Relaxed structures: ScOF

In ScOF, one Sc atom in 8 was replaced by Mg or Ti. All runs used one cell of 24 atoms, in which the atoms and the lattice relaxed.

ScOF (Fddd), relaxed in r2SCAN (our DFT code):
{"group": "Fddd", "origin": 2, "cell": {"a": 6.964, "b": 8.038, "c": 9.948}, "sites": [["F", "16d", 0, 0, 0.5], ["O", "16g", 0.125, 0.125, 0.2593], ["Sc", "16f", 0.125, 0.3252, 0.125]]}

ScOF (Fddd), relaxed in r2SCAN+D3(BJ) (our DFT code):
{"group": "Fddd", "origin": 2, "cell": {"a": 6.936, "b": 8.025, "c": 9.924}, "sites": [["F", "16d", 0, 0, 0.5], ["O", "16g", 0.125, 0.125, 0.2594], ["Sc", "16f", 0.125, 0.3251, 0.125]]}

Mg substituting for Sc in ScOF (Fddd), 1 in 8, spin-polarized, relaxed in r2SCAN (our DFT code):
24
Lattice="0.0061 3.9605 -5.0222 -0.0061 3.9605 5.0222 6.9552 0 -0.0087" pbc="T T T"
O 6.955 3.992 -3.666
Sc 5.219 3.651 -2.518
Mg 1.742 4.242 -2.513
O 3.484 3.992 -1.37
O 5.216 2.016 -1.182
F 0.935 2.96 -1.231
F 6.057 4.957 -1.188
O 1.741 5.916 -1.157
Sc 0.001 1.629 -0.009
Sc 3.435 2.362 -0.046
Sc 3.476 5.589 0.004
Sc 0.042 6.322 0.042
F 4.375 0.997 1.175
O 1.737 1.955 1.153
O 5.217 5.977 1.169
F 2.542 6.921 1.226
F 6.093 2.973 1.278
O 3.468 3.954 1.322
F 0.836 4.919 1.296
Sc 1.736 3.524 2.509
Sc 5.213 4.358 2.505
F 4.334 2.973 3.731
O 0.003 3.954 3.696
F 2.636 4.919 3.722

Mg substituting for Sc in ScOF (Fddd), 1 in 8, spin-polarized, relaxed in PBEsol (Quantum ESPRESSO):
24
Lattice="0.0046 3.9494 -4.9984 -0.0046 3.9494 4.9984 6.9396 0 -0.0065" pbc="T T T"
O 6.934 3.972 -3.654
Sc 5.207 3.632 -2.504
Mg 1.737 4.227 -2.501
O 3.48 3.972 -1.354
O 5.203 2.005 -1.173
F 0.925 2.943 -1.22
F 6.05 4.942 -1.194
O 1.738 5.916 -1.155
Sc 0.001 1.621 0
Sc 3.432 2.356 -0.035
Sc 3.469 5.57 -0.004
Sc 0.038 6.305 0.032
F 4.359 0.993 1.184
O 1.732 1.966 1.152
O 5.206 5.955 1.163
F 2.545 6.893 1.217
F 6.07 2.965 1.269
O 3.464 3.95 1.322
F 0.834 4.907 1.277
Sc 1.733 3.531 2.498
Sc 5.202 4.344 2.494
F 4.334 2.965 3.72
O 0.001 3.95 3.673
F 2.631 4.907 3.718

Mg substituting for Sc in ScOF (Fddd), 1 in 8, spin-polarized, relaxed in r2SCAN+D3(BJ) (our DFT code):
24
Lattice="0.0075 3.9524 -5.0103 -0.0075 3.9524 5.0103 6.9185 0 -0.0106" pbc="T T T"
O 6.922 3.988 -3.648
Sc 5.193 3.651 -2.513
Mg 1.733 4.236 -2.508
O 3.463 3.988 -1.379
O 5.192 2.019 -1.182
F 0.945 2.955 -1.216
F 6.02 4.945 -1.17
O 1.727 5.893 -1.155
Sc 3.41 2.36 -0.057
Sc 6.916 1.626 -0.017
Sc 3.462 5.578 0.001
Sc 0.049 6.312 0.052
O 1.732 1.941 1.15
F 4.358 0.993 1.154
O 5.186 5.972 1.166
F 2.514 6.907 1.211
F 6.068 2.964 1.286
O 3.449 3.945 1.309
F 0.823 4.907 1.306
Sc 1.726 3.507 2.502
Sc 5.185 4.355 2.497
F 4.303 2.964 3.708
O 0.003 3.945 3.696
F 2.628 4.907 3.699

Ti substituting for Sc in ScOF (Fddd), 1 in 8, spin-polarized, relaxed in r2SCAN (our DFT code):
24
Lattice="0.031 4.0315 -4.9679 -0.031 4.0315 4.9679 6.8759 0 -0.0439" pbc="T T T"
O 0.068 4.055 -3.537
Sc 5.172 3.685 -2.517
Ti 1.734 4.451 -2.495
O 3.401 4.055 -1.453
O 5.183 2.077 -1.194
F 0.99 2.978 -1.162
O 1.669 5.987 -1.184
F 5.921 5.037 -1.14
Sc 3.39 2.428 -0.086
Sc 3.46 5.659 -0.06
Sc 6.854 1.627 -0.006
Sc 0.047 6.459 0.064
F 4.393 1.005 1.074
O 5.131 6.109 1.128
F 2.448 7.01 1.14
O 1.769 1.955 1.162
O 3.43 4.038 1.234
F 6.076 3.014 1.311
F 0.783 5.006 1.314
Sc 1.703 3.592 2.473
Sc 5.141 4.473 2.451
F 4.206 3.014 3.591
F 2.624 5.006 3.632
O -0.023 4.038 3.712

Ti substituting for Sc in ScOF (Fddd), 1 in 8, spin-polarized, relaxed in PBEsol (Quantum ESPRESSO):
24
Lattice="0.0277 4.0105 -4.9486 -0.0277 4.0105 4.9486 6.8529 0 -0.0393" pbc="T T T"
O 0.066 4.027 -3.528
Sc 5.154 3.667 -2.504
Ti 1.727 4.433 -2.484
O 3.388 4.027 -1.44
O 5.169 2.064 -1.189
O 1.66 5.944 -1.186
F 0.991 2.976 -1.148
F 5.885 5.017 -1.129
Sc 3.385 2.413 -0.084
Sc 3.448 5.623 -0.058
Sc 6.831 1.613 -0.002
Sc 0.041 6.423 0.064
F 4.395 1.006 1.07
O 5.11 6.074 1.13
F 2.436 6.987 1.128
O 1.767 1.933 1.167
O 3.417 4.012 1.236
F 6.063 3.005 1.304
F 0.791 4.984 1.308
Sc 5.126 4.448 2.445
Sc 1.699 3.573 2.464
F 4.189 3.005 3.586
F 2.608 4.984 3.621
O -0.018 4.012 3.693

Ti substituting for Sc in ScOF (Fddd), 1 in 8, spin-polarized, relaxed in r2SCAN+D3(BJ) (our DFT code):
24
Lattice="0.0315 4.0256 -4.9563 -0.0315 4.0256 4.9563 6.8446 0 -0.0447" pbc="T T T"
O 0.067 4.05 -3.526
Sc 5.149 3.682 -2.512
Ti 1.727 4.444 -2.489
O 3.387 4.05 -1.453
O 5.162 2.078 -1.192
F 0.993 2.973 -1.155
O 1.66 5.975 -1.181
F 5.893 5.028 -1.131
Sc 3.372 2.427 -0.09
Sc 3.447 5.65 -0.063
Sc 6.82 1.624 -0.004
Sc 0.05 6.452 0.067
F 4.374 1.003 1.064
O 5.105 6.104 1.125
F 2.429 6.999 1.133
O 1.762 1.95 1.159
O 3.413 4.033 1.228
F 6.051 3.006 1.316
F 0.772 4.998 1.318
Sc 5.118 4.471 2.445
Sc 1.695 3.583 2.467
F 4.185 3.006 3.574
F 2.618 4.998 3.616
O -0.022 4.033 3.706
